Relaxed structures: C4H20Cl6Ir2O6

A uniaxial stress strained C4H20Cl6Ir2O6 along [100]. Positive strain is tensile. Indices refer to the conventional cell of the ordered crystal (P-1). The atoms and the rest of the lattice relaxed, so that the only stress is the imposed one.

C4H20Cl6Ir2O6 (P-1), relaxed in HSE06+D3 (VASP):
{"group": "P-1", "cell": {"a": 7.132, "b": 7.414, "c": 8.595, "alpha": 74.53, "beta": 74.47, "gamma": 89.01}, "sites": [["C", "2i", 0.0518, 0.6356, 0.1534], ["C", "2i", 0.3423, 0.9628, 0.7948], ["Cl", "2i", 0.1908, 0.0514, 0.2543], ["Cl", "2i", 0.2743, 0.3414, 0.4679], ["Cl", "2i", 0.4649, 0.3647, 0.8963], ["H", "2i", 0.0073, 0.6339, 0.7305], ["H", "2i", 0.0842, 0.6838, 0.2528], ["H", "2i", 0.1017, 0.3519, 0.8421], ["H", "2i", 0.1404, 0.7146, 0.0318], ["H", "2i", 0.1922, 0.9846, 0.7898], ["H", "2i", 0.1942, 0.8291, 0.4841], ["H", "2i", 0.2543, 0.6195, 0.5145], ["H", "2i", 0.3385, 0.7499, 0.6937], ["H", "2i", 0.3593, 0.976, 0.9133], ["H", "2i", 0.4409, 0.0638, 0.6906], ["Ir", "2i", 0.3595, 0.3407, 0.1885], ["O", "2i", 0.0928, 0.442, 0.1708], ["O", "2i", 0.2124, 0.7186, 0.5699], ["O", "2i", 0.3817, 0.7739, 0.7877]]}

C4H20Cl6Ir2O6 (P-1), relaxed in rVV10 (our DFT code):
{"group": "P-1", "cell": {"a": 7.117, "b": 7.415, "c": 8.573, "alpha": 75.14, "beta": 74.88, "gamma": 89.22}, "sites": [["C", "2i", 0.0494, 0.6375, 0.1558], ["C", "2i", 0.3418, 0.9696, 0.7973], ["Cl", "2i", 0.1841, 0.0442, 0.2495], ["Cl", "2i", 0.2718, 0.3344, 0.4735], ["Cl", "2i", 0.4646, 0.3642, 0.8901], ["H", "2i", 0.0134, 0.6337, 0.7274], ["H", "2i", 0.0847, 0.6809, 0.2581], ["H", "2i", 0.105, 0.3461, 0.8399], ["H", "2i", 0.1407, 0.7153, 0.0348], ["H", "2i", 0.1918, 0.994, 0.789], ["H", "2i", 0.1941, 0.8284, 0.4761], ["H", "2i", 0.2575, 0.6175, 0.5103], ["H", "2i", 0.3389, 0.7555, 0.6914], ["H", "2i", 0.3581, 0.9819, 0.9175], ["H", "2i", 0.4451, 0.0669, 0.6936], ["Ir", "2i", 0.357, 0.3371, 0.1881], ["O", "2i", 0.0851, 0.4398, 0.1694], ["O", "2i", 0.2142, 0.7196, 0.5645], ["O", "2i", 0.3767, 0.7759, 0.7915]]}

C4H20Cl6Ir2O6 (P-1), relaxed in r2SCAN+D3(BJ) (our DFT code):
{"group": "P-1", "cell": {"a": 7.094, "b": 7.376, "c": 8.558, "alpha": 74.65, "beta": 74.74, "gamma": 89.24}, "sites": [["C", "2i", 0.0525, 0.6369, 0.1602], ["C", "2i", 0.3468, 0.9653, 0.7945], ["Cl", "2i", 0.1856, 0.0494, 0.2498], ["Cl", "2i", 0.2712, 0.3375, 0.4681], ["Cl", "2i", 0.4653, 0.3645, 0.8932], ["H", "2i", 0.009, 0.6349, 0.7336], ["H", "2i", 0.0875, 0.6739, 0.2646], ["H", "2i", 0.1018, 0.3468, 0.8338], ["H", "2i", 0.1424, 0.7214, 0.0412], ["H", "2i", 0.1915, 0.8292, 0.4832], ["H", "2i", 0.1963, 0.9892, 0.7893], ["H", "2i", 0.2542, 0.6202, 0.5133], ["H", "2i", 0.3412, 0.7506, 0.6942], ["H", "2i", 0.3666, 0.98, 0.9122], ["H", "2i", 0.4479, 0.0626, 0.6884], ["Ir", "2i", 0.3574, 0.3398, 0.1864], ["O", "2i", 0.0898, 0.4423, 0.1665], ["O", "2i", 0.2128, 0.7196, 0.5692], ["O", "2i", 0.3807, 0.7724, 0.7915]]}

C4H20Cl6Ir2O6 (P-1), -3% uniaxial strain along [100], relaxed in HSE06+D3 (VASP):
{"group": "P-1", "cell": {"a": 6.918, "b": 7.44, "c": 8.691, "alpha": 74.36, "beta": 74.7, "gamma": 88.77}, "sites": [["C", "2i", 0.0452, 0.6386, 0.1529], ["C", "2i", 0.3349, 0.9631, 0.7973], ["Cl", "2i", 0.1867, 0.053, 0.2555], ["Cl", "2i", 0.2763, 0.3434, 0.4639], ["Cl", "2i", 0.4628, 0.3641, 0.8996], ["H", "2i", 0.0155, 0.6288, 0.7251], ["H", "2i", 0.0967, 0.6927, 0.2406], ["H", "2i", 0.1157, 0.3489, 0.8283], ["H", "2i", 0.1223, 0.7122, 0.0266], ["H", "2i", 0.1796, 0.9857, 0.7945], ["H", "2i", 0.1913, 0.8297, 0.4814], ["H", "2i", 0.2612, 0.6227, 0.5088], ["H", "2i", 0.3345, 0.7544, 0.6926], ["H", "2i", 0.3559, 0.9749, 0.9138], ["H", "2i", 0.4348, 0.0639, 0.6937], ["Ir", "2i", 0.3592, 0.3414, 0.188], ["O", "2i", 0.0842, 0.4445, 0.1737], ["O", "2i", 0.2153, 0.7199, 0.5645], ["O", "2i", 0.3743, 0.775, 0.7888]]}

C4H20Cl6Ir2O6 (P-1), -3% uniaxial strain along [100], relaxed in rVV10 (our DFT code):
{"group": "P-1", "cell": {"a": 6.898, "b": 7.452, "c": 8.657, "alpha": 74.92, "beta": 75.23, "gamma": 88.89}, "sites": [["C", "2i", 0.0449, 0.6423, 0.158], ["C", "2i", 0.3359, 0.9717, 0.8048], ["Cl", "2i", 0.1781, 0.0476, 0.2519], ["Cl", "2i", 0.277, 0.3363, 0.47], ["Cl", "2i", 0.4601, 0.3651, 0.8932], ["H", "2i", 0.0208, 0.6272, 0.7221], ["H", "2i", 0.1005, 0.689, 0.2494], ["H", "2i", 0.1168, 0.3407, 0.8228], ["H", "2i", 0.1244, 0.716, 0.0322], ["H", "2i", 0.1805, 0.9988, 0.7996], ["H", "2i", 0.1903, 0.8296, 0.4747], ["H", "2i", 0.2683, 0.6232, 0.5057], ["H", "2i", 0.3329, 0.7649, 0.6918], ["H", "2i", 0.3571, 0.9784, 0.9241], ["H", "2i", 0.4406, 0.0698, 0.7029], ["Ir", "2i", 0.3574, 0.3379, 0.1879], ["O", "2i", 0.0774, 0.4445, 0.1733], ["O", "2i", 0.2171, 0.7221, 0.5607], ["O", "2i", 0.369, 0.78, 0.7937]]}

C4H20Cl6Ir2O6 (P-1), -3% uniaxial strain along [100], relaxed in r2SCAN+D3(BJ) (our DFT code):
{"group": "P-1", "cell": {"a": 6.889, "b": 7.421, "c": 8.619, "alpha": 74.26, "beta": 75.47, "gamma": 89.37}, "sites": [["C", "2i", 0.0531, 0.6448, 0.1641], ["C", "2i", 0.349, 0.9691, 0.7968], ["Cl", "2i", 0.1738, 0.055, 0.2528], ["Cl", "2i", 0.2769, 0.3404, 0.4651], ["Cl", "2i", 0.4566, 0.3664, 0.8962], ["H", "2i", 0.0163, 0.6257, 0.7309], ["H", "2i", 0.1001, 0.6786, 0.2647], ["H", "2i", 0.106, 0.3351, 0.8237], ["H", "2i", 0.1404, 0.7287, 0.044], ["H", "2i", 0.1842, 0.8287, 0.4835], ["H", "2i", 0.1939, 0.9964, 0.7947], ["H", "2i", 0.2628, 0.6253, 0.5094], ["H", "2i", 0.3362, 0.7585, 0.6948], ["H", "2i", 0.3764, 0.9808, 0.9124], ["H", "2i", 0.4516, 0.0652, 0.6906], ["Ir", "2i", 0.3561, 0.3416, 0.1866], ["O", "2i", 0.0835, 0.4507, 0.1688], ["O", "2i", 0.2142, 0.7206, 0.5665], ["O", "2i", 0.3768, 0.7769, 0.7928]]}

C4H20Cl6Ir2O6 (P-1), -1.5% uniaxial strain along [100], relaxed in HSE06+D3 (VASP):
{"group": "P-1", "cell": {"a": 7.021, "b": 7.427, "c": 8.644, "alpha": 74.42, "beta": 74.6, "gamma": 88.82}, "sites": [["C", "2i", 0.0486, 0.6374, 0.1532], ["C", "2i", 0.3378, 0.9627, 0.795], ["Cl", "2i", 0.1892, 0.0523, 0.2547], ["Cl", "2i", 0.2753, 0.3427, 0.4657], ["Cl", "2i", 0.4642, 0.3641, 0.8979], ["H", "2i", 0.0114, 0.6312, 0.7287], ["H", "2i", 0.0881, 0.687, 0.2488], ["H", "2i", 0.1085, 0.3495, 0.8374], ["H", "2i", 0.1339, 0.7146, 0.0302], ["H", "2i", 0.1846, 0.9843, 0.7917], ["H", "2i", 0.1918, 0.829, 0.4831], ["H", "2i", 0.2566, 0.6205, 0.5118], ["H", "2i", 0.3359, 0.7511, 0.6932], ["H", "2i", 0.3576, 0.9763, 0.9119], ["H", "2i", 0.4363, 0.0634, 0.6904], ["Ir", "2i", 0.3595, 0.3412, 0.1881], ["O", "2i", 0.0886, 0.4435, 0.1714], ["O", "2i", 0.2132, 0.7188, 0.5673], ["O", "2i", 0.3776, 0.774, 0.788]]}

C4H20Cl6Ir2O6 (P-1), -1.5% uniaxial strain along [100], relaxed in rVV10 (our DFT code):
{"group": "P-1", "cell": {"a": 7.001, "b": 7.431, "c": 8.62, "alpha": 75.06, "beta": 75.0, "gamma": 88.99}, "sites": [["C", "2i", 0.0462, 0.6395, 0.1567], ["C", "2i", 0.3377, 0.9704, 0.8013], ["Cl", "2i", 0.1817, 0.0455, 0.2505], ["Cl", "2i", 0.2743, 0.3353, 0.4715], ["Cl", "2i", 0.4629, 0.3645, 0.8917], ["H", "2i", 0.0175, 0.6307, 0.7241], ["H", "2i", 0.0936, 0.6858, 0.2522], ["H", "2i", 0.1127, 0.3443, 0.8295], ["H", "2i", 0.1301, 0.7147, 0.0323], ["H", "2i", 0.1848, 0.996, 0.7944], ["H", "2i", 0.193, 0.8292, 0.4749], ["H", "2i", 0.2633, 0.6202, 0.5075], ["H", "2i", 0.336, 0.76, 0.6915], ["H", "2i", 0.3561, 0.98, 0.9211], ["H", "2i", 0.4417, 0.0683, 0.6986], ["Ir", "2i", 0.3572, 0.3374, 0.1879], ["O", "2i", 0.0807, 0.4417, 0.1716], ["O", "2i", 0.2163, 0.721, 0.5621], ["O", "2i", 0.3724, 0.7777, 0.7927]]}

C4H20Cl6Ir2O6 (P-1), -1.5% uniaxial strain along [100], relaxed in r2SCAN+D3(BJ) (our DFT code):
{"group": "P-1", "cell": {"a": 6.991, "b": 7.406, "c": 8.569, "alpha": 74.41, "beta": 75.27, "gamma": 89.52}, "sites": [["C", "2i", 0.0543, 0.6417, 0.1615], ["C", "2i", 0.3509, 0.9675, 0.7935], ["Cl", "2i", 0.1775, 0.053, 0.2512], ["Cl", "2i", 0.2734, 0.3391, 0.4671], ["Cl", "2i", 0.4601, 0.3658, 0.8944], ["H", "2i", 0.0129, 0.6293, 0.7334], ["H", "2i", 0.0925, 0.6754, 0.2662], ["H", "2i", 0.1015, 0.3387, 0.8325], ["H", "2i", 0.1459, 0.7263, 0.0432], ["H", "2i", 0.1866, 0.8281, 0.4834], ["H", "2i", 0.1983, 0.9934, 0.7896], ["H", "2i", 0.2571, 0.6221, 0.5113], ["H", "2i", 0.3394, 0.754, 0.694], ["H", "2i", 0.3752, 0.9816, 0.91], ["H", "2i", 0.453, 0.0635, 0.6867], ["Ir", "2i", 0.356, 0.341, 0.1866], ["O", "2i", 0.0869, 0.4476, 0.1666], ["O", "2i", 0.2129, 0.7194, 0.5678], ["O", "2i", 0.3804, 0.7747, 0.7914]]}

C4H20Cl6Ir2O6 (P-1), +1.5% uniaxial strain along [100], relaxed in HSE06+D3 (VASP):
{"group": "P-1", "cell": {"a": 7.233, "b": 7.42, "c": 8.546, "alpha": 74.33, "beta": 74.58, "gamma": 89.48}, "sites": [["C", "2i", 0.0585, 0.6372, 0.1533], ["C", "2i", 0.352, 0.9633, 0.7873], ["Cl", "2i", 0.1885, 0.0524, 0.255], ["Cl", "2i", 0.2723, 0.3417, 0.4701], ["Cl", "2i", 0.464, 0.3649, 0.8956], ["H", "2i", 0.0038, 0.6334, 0.7355], ["H", "2i", 0.0803, 0.6786, 0.2602], ["H", "2i", 0.0897, 0.3474, 0.8521], ["H", "2i", 0.1547, 0.7202, 0.0365], ["H", "2i", 0.1925, 0.8271, 0.4869], ["H", "2i", 0.2038, 0.9847, 0.7831], ["H", "2i", 0.2494, 0.6173, 0.5176], ["H", "2i", 0.3415, 0.7458, 0.6939], ["H", "2i", 0.3711, 0.9808, 0.9044], ["H", "2i", 0.4494, 0.0622, 0.6797], ["Ir", "2i", 0.3582, 0.3413, 0.1891], ["O", "2i", 0.0973, 0.444, 0.1676], ["O", "2i", 0.2105, 0.7164, 0.5731], ["O", "2i", 0.3877, 0.7729, 0.7856]]}

C4H20Cl6Ir2O6 (P-1), +1.5% uniaxial strain along [100], relaxed in rVV10 (our DFT code):
{"group": "P-1", "cell": {"a": 7.213, "b": 7.405, "c": 8.536, "alpha": 75.22, "beta": 74.71, "gamma": 89.31}, "sites": [["C", "2i", 0.0517, 0.6359, 0.1545], ["C", "2i", 0.3446, 0.9687, 0.7956], ["Cl", "2i", 0.1865, 0.0434, 0.249], ["Cl", "2i", 0.2701, 0.3337, 0.4753], ["Cl", "2i", 0.4661, 0.3641, 0.889], ["H", "2i", 0.01, 0.6358, 0.7287], ["H", "2i", 0.084, 0.6801, 0.2579], ["H", "2i", 0.1005, 0.3489, 0.8427], ["H", "2i", 0.1432, 0.7142, 0.0334], ["H", "2i", 0.1952, 0.8281, 0.4771], ["H", "2i", 0.1967, 0.9924, 0.787], ["H", "2i", 0.2539, 0.6159, 0.5124], ["H", "2i", 0.341, 0.7528, 0.6915], ["H", "2i", 0.3598, 0.9822, 0.9163], ["H", "2i", 0.4467, 0.0662, 0.6912], ["Ir", "2i", 0.3571, 0.3369, 0.1884], ["O", "2i", 0.0886, 0.4383, 0.1685], ["O", "2i", 0.2129, 0.719, 0.5666], ["O", "2i", 0.3799, 0.7747, 0.7907]]}

C4H20Cl6Ir2O6 (P-1), +1.5% uniaxial strain along [100], relaxed in r2SCAN+D3(BJ) (our DFT code):
{"group": "P-1", "cell": {"a": 7.203, "b": 7.389, "c": 8.484, "alpha": 74.57, "beta": 74.96, "gamma": 89.84}, "sites": [["C", "2i", 0.0602, 0.6379, 0.1607], ["C", "2i", 0.3563, 0.9649, 0.7888], ["Cl", "2i", 0.1835, 0.0511, 0.2505], ["Cl", "2i", 0.2705, 0.338, 0.4711], ["Cl", "2i", 0.4634, 0.3652, 0.892], ["H", "2i", 0.0043, 0.6343, 0.7377], ["H", "2i", 0.0867, 0.6693, 0.2714], ["H", "2i", 0.0893, 0.3433, 0.8411], ["H", "2i", 0.1559, 0.7251, 0.0453], ["H", "2i", 0.19, 0.8275, 0.4856], ["H", "2i", 0.2084, 0.9887, 0.7836], ["H", "2i", 0.2485, 0.6184, 0.5162], ["H", "2i", 0.3433, 0.7468, 0.6947], ["H", "2i", 0.3776, 0.9826, 0.906], ["H", "2i", 0.4563, 0.0606, 0.6802], ["Ir", "2i", 0.3566, 0.3406, 0.1873], ["O", "2i", 0.0954, 0.4444, 0.164], ["O", "2i", 0.2095, 0.7176, 0.5725], ["O", "2i", 0.3867, 0.7713, 0.7898]]}

C4H20Cl6Ir2O6 (P-1), +3% uniaxial strain along [100], relaxed in HSE06+D3 (VASP):
{"group": "P-1", "cell": {"a": 7.339, "b": 7.419, "c": 8.5, "alpha": 74.37, "beta": 74.44, "gamma": 89.58}, "sites": [["C", "2i", 0.0626, 0.6362, 0.1539], ["C", "2i", 0.3554, 0.9625, 0.7856], ["Cl", "2i", 0.1911, 0.0524, 0.2552], ["Cl", "2i", 0.2717, 0.3413, 0.4724], ["Cl", "2i", 0.465, 0.3651, 0.8944], ["H", "2i", 0.0008, 0.365, 0.2618], ["H", "2i", 0.0766, 0.6742, 0.2654], ["H", "2i", 0.0811, 0.3472, 0.8579], ["H", "2i", 0.1624, 0.7213, 0.0403], ["H", "2i", 0.1933, 0.8264, 0.4889], ["H", "2i", 0.2093, 0.9834, 0.7815], ["H", "2i", 0.2457, 0.6157, 0.5209], ["H", "2i", 0.3425, 0.7431, 0.6951], ["H", "2i", 0.374, 0.9812, 0.9029], ["H", "2i", 0.4515, 0.0612, 0.6768], ["Ir", "2i", 0.3588, 0.3414, 0.1896], ["O", "2i", 0.1019, 0.4436, 0.1662], ["O", "2i", 0.2082, 0.7153, 0.5764], ["O", "2i", 0.3907, 0.772, 0.7849]]}

C4H20Cl6Ir2O6 (P-1), +3% uniaxial strain along [100], relaxed in rVV10 (our DFT code):
{"group": "P-1", "cell": {"a": 7.319, "b": 7.405, "c": 8.491, "alpha": 75.27, "beta": 74.63, "gamma": 89.66}, "sites": [["C", "2i", 0.0562, 0.6342, 0.1552], ["C", "2i", 0.3491, 0.9676, 0.7943], ["Cl", "2i", 0.1877, 0.0429, 0.2498], ["Cl", "2i", 0.2699, 0.3332, 0.4778], ["Cl", "2i", 0.4661, 0.3642, 0.888], ["H", "2i", 0.006, 0.6381, 0.7303], ["H", "2i", 0.0831, 0.6766, 0.2619], ["H", "2i", 0.0927, 0.3507, 0.8458], ["H", "2i", 0.15, 0.7143, 0.0356], ["H", "2i", 0.1965, 0.8277, 0.4784], ["H", "2i", 0.2033, 0.9905, 0.7858], ["H", "2i", 0.2508, 0.6149, 0.5149], ["H", "2i", 0.343, 0.7503, 0.692], ["H", "2i", 0.3639, 0.9821, 0.9155], ["H", "2i", 0.45, 0.0652, 0.6889], ["Ir", "2i", 0.3573, 0.3367, 0.1891], ["O", "2i", 0.093, 0.4371, 0.1679], ["O", "2i", 0.2116, 0.7184, 0.569], ["O", "2i", 0.3835, 0.7735, 0.7902]]}

C4H20Cl6Ir2O6 (P-1), +3% uniaxial strain along [100], relaxed in r2SCAN+D3(BJ) (our DFT code):
{"group": "P-1", "cell": {"a": 7.309, "b": 7.39, "c": 8.435, "alpha": 105.49, "beta": 105.15, "gamma": 90.06}, "sites": [["C", "2i", 0.0645, 0.6375, 0.8406], ["C", "2i", 0.3619, 0.9647, 0.2154], ["Cl", "2i", 0.1845, 0.0511, 0.7492], ["Cl", "2i", 0.2682, 0.3378, 0.5264], ["Cl", "2i", 0.4645, 0.3653, 0.1092], ["H", "2i", 0.0004, 0.635, 0.2593], ["H", "2i", 0.0812, 0.343, 0.1527], ["H", "2i", 0.0849, 0.6671, 0.7266], ["H", "2i", 0.1629, 0.7259, 0.9541], ["H", "2i", 0.1899, 0.8265, 0.5124], ["H", "2i", 0.2162, 0.988, 0.2207], ["H", "2i", 0.2443, 0.6166, 0.4808], ["H", "2i", 0.3458, 0.7438, 0.3054], ["H", "2i", 0.3829, 0.9844, 0.0982], ["H", "2i", 0.4609, 0.0598, 0.3257], ["Ir", "2i", 0.3563, 0.3407, 0.8121], ["O", "2i", 0.0997, 0.4444, 0.8379], ["O", "2i", 0.2076, 0.7162, 0.4245], ["O", "2i", 0.3912, 0.7707, 0.212]]}

C4H20Cl6Ir2O6 (P-1), +3% uniaxial strain along [100], other dimensions held, relaxed in HSE06+D3 (VASP):
{"group": "P-1", "cell": {"a": 7.349, "b": 7.412, "c": 8.628, "alpha": 74.52, "beta": 73.83, "gamma": 88.81}, "sites": [["C", "2i", 0.0604, 0.6358, 0.1566], ["C", "2i", 0.3475, 0.9617, 0.7891], ["Cl", "2i", 0.1977, 0.0522, 0.2571], ["Cl", "2i", 0.2758, 0.3436, 0.4682], ["Cl", "2i", 0.4662, 0.3636, 0.8976], ["H", "2i", 0.0023, 0.3646, 0.2635], ["H", "2i", 0.0765, 0.6764, 0.2646], ["H", "2i", 0.085, 0.3496, 0.8508], ["H", "2i", 0.157, 0.72, 0.0422], ["H", "2i", 0.1948, 0.828, 0.4924], ["H", "2i", 0.2011, 0.9822, 0.7858], ["H", "2i", 0.2486, 0.6176, 0.5218], ["H", "2i", 0.3401, 0.7426, 0.6982], ["H", "2i", 0.3652, 0.9808, 0.9048], ["H", "2i", 0.443, 0.0602, 0.6817], ["Ir", "2i", 0.3617, 0.3419, 0.1891], ["O", "2i", 0.1028, 0.4431, 0.169], ["O", "2i", 0.2084, 0.7162, 0.5782], ["O", "2i", 0.3856, 0.771, 0.7878]]}

C4H20Cl6Ir2O6 (P-1), +3% uniaxial strain along [100], other dimensions held, relaxed in rVV10 (our DFT code):
{"group": "P-1", "cell": {"a": 7.328, "b": 7.412, "c": 8.596, "alpha": 75.16, "beta": 74.41, "gamma": 89.08}, "sites": [["C", "2i", 0.0539, 0.6327, 0.1575], ["C", "2i", 0.3421, 0.9661, 0.7962], ["Cl", "2i", 0.1942, 0.0423, 0.2506], ["Cl", "2i", 0.2732, 0.3348, 0.4739], ["Cl", "2i", 0.4674, 0.3631, 0.8908], ["H", "2i", 0.0039, 0.6395, 0.7301], ["H", "2i", 0.0787, 0.6745, 0.2637], ["H", "2i", 0.0948, 0.353, 0.8442], ["H", "2i", 0.1475, 0.7135, 0.0397], ["H", "2i", 0.1962, 0.9883, 0.7878], ["H", "2i", 0.1979, 0.8283, 0.4807], ["H", "2i", 0.2518, 0.6154, 0.5165], ["H", "2i", 0.3402, 0.7492, 0.6945], ["H", "2i", 0.3561, 0.9808, 0.9159], ["H", "2i", 0.4421, 0.0638, 0.6919], ["Ir", "2i", 0.3599, 0.337, 0.1885], ["O", "2i", 0.0941, 0.4361, 0.1691], ["O", "2i", 0.211, 0.7183, 0.5706], ["O", "2i", 0.3792, 0.7722, 0.7921]]}

C4H20Cl6Ir2O6 (P-1), +3% uniaxial strain along [100], other dimensions held, relaxed in r2SCAN+D3(BJ) (our DFT code):
{"group": "P-1", "cell": {"a": 7.318, "b": 7.385, "c": 8.552, "alpha": 74.6, "beta": 74.61, "gamma": 89.5}, "sites": [["C", "2i", 0.0628, 0.6368, 0.1623], ["C", "2i", 0.3551, 0.9632, 0.7869], ["Cl", "2i", 0.1908, 0.0509, 0.2522], ["Cl", "2i", 0.2731, 0.3401, 0.4693], ["Cl", "2i", 0.465, 0.3636, 0.8941], ["H", "2i", 0.0019, 0.3641, 0.2602], ["H", "2i", 0.0835, 0.3449, 0.843], ["H", "2i", 0.0835, 0.6669, 0.2744], ["H", "2i", 0.1595, 0.7254, 0.0498], ["H", "2i", 0.1906, 0.8276, 0.4908], ["H", "2i", 0.2091, 0.986, 0.7821], ["H", "2i", 0.2453, 0.6178, 0.5204], ["H", "2i", 0.3428, 0.7422, 0.6977], ["H", "2i", 0.3758, 0.9838, 0.9022], ["H", "2i", 0.4532, 0.0577, 0.6778], ["Ir", "2i", 0.3593, 0.3414, 0.1873], ["O", "2i", 0.1009, 0.4439, 0.1641], ["O", "2i", 0.2066, 0.7164, 0.5773], ["O", "2i", 0.3864, 0.7689, 0.7906]]}
